Relaxed structures: Zr

The crystal structure of Zr was changed from bcc to hcp, fcc or Ibam. The composition was held, and the atoms and the lattice relaxed within each structure's symmetry.

Zr (Ibam), relaxed in r2SCAN (VASP):
{"group": "Ibam", "cell": {"a": 5.451, "b": 8.312, "c": 6.212}, "sites": [["Zr", "4a", 0, 0, 0.25], ["Zr", "8j", 0.0808, 0.3225, 0]]}

Zr (Ibam), relaxed in PBE (ABINIT):
{"group": "Ibam", "cell": {"a": 5.444, "b": 8.316, "c": 6.209}, "sites": [["Zr", "4a", 0, 0, 0.25], ["Zr", "8j", 0.0779, 0.3231, 0]]}
